Computed properties of Ti3Nb2N5 (R-3m)

The starting structure is that of TiN (Fm-3m), with 2/5 of the Ti replaced by Nb in one ordered arrangement.

Method
We optimised the atoms and lattice with plane-wave PBE in VASP, keeping the symmetry. For comparison we relaxed it with the machine-learned potential PET-MAD-S 1.6.

Computing times, on virtual CPUs of a shared server
Method | k-points | One run
PBE (VASP) | 11×11×11 | 3.3 min on 6 CPUs
PET-MAD-S 1.6 | n/a | under 1 s on 1 CPU
One run is the wall time to compute the 10-atom cell from scratch, at fixed geometry with those k-points, plus any analysis of its bands, orbitals and charges, which differs between methods.

A machine-learned potential finds that this structure, once disturbed, distorts and gains at least 13 meV per atom. The density of states is a broadened average over interpolated bands, and can be 20% or more from the value at the Fermi level itself.

Properties
Method | Formation energy (eV/atom) | Volume per atom (Å³) | Bulk modulus (GPa) | Density of states at E_F (states/eV per atom)
PBE | −1.446 | 10.08 | n/a | 0.41
PET-MAD-S 1.6 | −1.648 | 10.03 | 255 | n/a

It has no band gap in PBE, and the states at the Fermi level are mainly Ti d and Nb d.

Stability
At 0 K, PET-MAD-S 1.6 finds it unstable, with imaginary vibration in a supercell of 40 atoms (down to 258i cm⁻¹).

Structure
The crystal is trigonal (R-3m). Its primitive cell in extended XYZ format, in Å:
10
Lattice="-1.5203 0 2.6332 -3.0406 0 0 1.5203 -12.5861 -0.8777" pbc="T T T"
N 0 -3.629 0
N -3.041 -1.223 1.755
N 0 -11.363 0
N -3.041 -8.957 1.755
N -1.52 -6.293 0.878
Ti -1.52 -2.444 0.878
Ti 0 0 0
Ti -1.52 -10.142 0.878
Nb -3.041 -4.953 1.755
Nb 0 -7.633 0